Monoclinic Li2N2S5O from first principles

This crystal was derived from NaNO3 (R-3c) by replacing Na by Li, then replacing 83.3% of the O by S in an ordered pattern.

Method
The DFT code relaxed the cell in LDA, with the DFT code's soft PAW datasets, plane waves to 420 eV, Gaussian smearing of 0.1 eV.

Computing times, on virtual CPUs of a shared Intel Xeon (Granite Rapids) server
Method | k-points | One run
LDA | 9×9×9 | 4.1 min on 1 CPU
One run is the wall time to compute the 10-atom cell from scratch, at fixed geometry with those k-points, plus any analysis of its bands, orbitals and charges, which differs between methods.

A machine-learned potential finds that this structure, once disturbed, distorts and gains at least 71 meV per atom. The density of states is a broadened average over interpolated bands, and can be 20% or more from the value at the Fermi level itself. The formation energy's elemental references include the S8 molecule.

Structure
data_Li2N2S5O
_symmetry_space_group_name_H-M 'C2'
_symmetry_Int_Tables_number 5
_cell_length_a 9.677
_cell_length_b 5.454
_cell_length_c 6.602
_cell_angle_alpha 90
_cell_angle_beta 123.05
_cell_angle_gamma 90
loop_
_atom_site_label
_atom_site_fract_x
_atom_site_fract_y
_atom_site_fract_z
N1 0 0.7482 0
N2 0 0.2169 0.5
S1 0 0.0521 0
S2 0.3559 0.095 0.0131
S3 0.1544 0.3735 0.5215
O1 0 0.9825 0.5
Li1 0.303 0.2817 0.3024

Properties
Property | LDA
Formation energy (eV/atom) | −0.334
Volume per atom (Å³) | 14.60
Density of states within 0.4 eV of E_F (states/eV per atom) | 0.23

It has no band gap in LDA, and the states at the Fermi level are mainly S p. The machine-learned potential MACE-MPA-0 has no result, as it relaxes the crystal to another structure.